Relaxed structures: CuMn2InSe4

In CuMn2InSe4, every Se atom was replaced by S or Te. Each began in the structure of CuMn2InSe4, and the atoms and the lattice relaxed within its symmetry.

CuMn2InS4 (I-42m), spin-polarized, relaxed in PBEsol:
{"group": "I-42m", "cell": {"a": 5.403, "c": 10.959}, "sites": [["Cu", "2a", 0, 0, 0], ["In", "2b", 0, 0, 0.5], ["Mn", "4d", 0, 0.5, 0.25], ["S", "8i", 0.2335, 0.2335, 0.8716]]}

CuMn2InS4 (I-42m), spin-polarized, relaxed in r2SCAN:
{"group": "I-42m", "cell": {"a": 5.521, "c": 11.129}, "sites": [["Cu", "2a", 0, 0, 0], ["In", "2b", 0, 0, 0.5], ["Mn", "4d", 0, 0.5, 0.25], ["S", "8i", 0.2368, 0.2368, 0.8751]]}

CuMn2InTe4 (I-42m), spin-polarized, relaxed in HSE06:
{"group": "I-42m", "cell": {"a": 6.303, "c": 12.678}, "sites": [["Cu", "2a", 0, 0, 0], ["In", "2b", 0, 0, 0.5], ["Mn", "4d", 0, 0.5, 0.25], ["Te", "8i", 0.2373, 0.2373, 0.8774]]}

CuMn2InTe4 (I-42m), spin-polarized, relaxed in PBEsol:
{"group": "I-42m", "cell": {"a": 6.143, "c": 12.334}, "sites": [["Cu", "2a", 0, 0, 0], ["In", "2b", 0, 0, 0.5], ["Mn", "4d", 0, 0.5, 0.25], ["Te", "8i", 0.2317, 0.2317, 0.8729]]}

CuMn2InTe4 (I-42m), spin-polarized, relaxed in r2SCAN:
{"group": "I-42m", "cell": {"a": 6.258, "c": 12.569}, "sites": [["Cu", "2a", 0, 0, 0], ["In", "2b", 0, 0, 0.5], ["Mn", "4d", 0, 0.5, 0.25], ["Te", "8i", 0.2342, 0.2342, 0.8761]]}

CuMn2InS4 (I-42m), held on the lattice of CuMn2InSe4, spin-polarized, relaxed in HSE06:
{"group": "I-42m", "cell": {"a": 5.865, "c": 11.781}, "sites": [["Cu", "2a", 0, 0, 0], ["In", "2b", 0, 0, 0.5], ["Mn", "4d", 0, 0.5, 0.25], ["S", "8i", 0.248, 0.248, 0.876]]}

CuMn2InS4 (I-42m), held on the lattice of CuMn2InSe4, spin-polarized, relaxed in PBEsol:
{"group": "I-42m", "cell": {"a": 5.709, "c": 11.516}, "sites": [["Cu", "2a", 0, 0, 0], ["In", "2b", 0, 0, 0.5], ["Mn", "4d", 0, 0.5, 0.25], ["S", "8i", 0.2378, 0.2378, 0.8736]]}

CuMn2InS4 (I-42m), held on the lattice of CuMn2InSe4, spin-polarized, relaxed in r2SCAN:
{"group": "I-42m", "cell": {"a": 5.814, "c": 11.681}, "sites": [["Cu", "2a", 0, 0, 0], ["In", "2b", 0, 0, 0.5], ["Mn", "4d", 0, 0.5, 0.25], ["S", "8i", 0.2422, 0.2422, 0.876]]}
